Computed properties of La2Ag3Cu3Al4 (Amm2)

The starting structure is that of LaCu3Al2 (Cmmm), with half of the Cu replaced by Ag in one ordered arrangement.

How was it computed?
r2SCAN: meta-GGA DFT (VASP), gave the structure
PBE: plane-wave DFT (VASP), relaxed for itself
PET-OMAD-S: machine-learned potential, relaxed for itself

Computing times, on virtual CPUs of a shared server
Method | k-points | One run
r2SCAN (VASP) | 4×7×7 | not given
r2SCAN (GPAW) | 4×7×7 | 8.1 min on 8 CPUs
PBE (VASP) | 4×7×7 | not given
LAK (VASP) | 4×7×7 | not given
PET-OMAD-S | n/a | under 1 s on 1 CPU
One run is the wall time to compute the 12-atom cell from scratch, at fixed geometry with those k-points, plus any analysis of its bands, orbitals and charges, which differs between methods.

The density of states is a broadened average over interpolated bands, and can be 20% or more from the value at the Fermi level itself. The k-mesh alone can make changes of about 3% in the density of states, so its trend here is hardly resolved.

Where are the atoms?
The crystal is orthorhombic (Amm2). Its primitive cell in POSCAR format:
La2Ag3Cu3Al4
1.0
0 8.6601 0
2.709 0 -4.7424
-2.709 0 -4.7424
Al Cu Ag La
4 3 3 2
Direct
0.5 0.4992 0.9873
0.5 0.9873 0.4992
0 0.504 0.9942
0 0.9942 0.504
0.7454 0.6729 0.6729
0.5 0.5069 0.5069
0.2546 0.6729 0.6729
0.7443 0.3291 0.3291
0.2557 0.3291 0.3291
0 0.5056 0.5056
0.7462 0.9994 0.9994
0.2538 0.9994 0.9994

What is known of its stability?
At 0 K, PET-OMAD-S finds no imaginary vibration in a supercell of 48 atoms.

What does the calculation predict?
Property | Method and value
Formation energy (eV/atom) | r2SCAN gives −0.362, PBE gives −0.350, PET-OMAD-S gives −0.326
Volume per atom (Å³) | r2SCAN gives 18.54, PBE gives 18.91, PET-OMAD-S gives 18.04
Bulk modulus (GPa) | PET-OMAD-S gives 91
Density of states within 0.4 eV of E_F (states/eV per atom) | r2SCAN gives 0.42, PBE gives 0.46

It has no band gap in r2SCAN.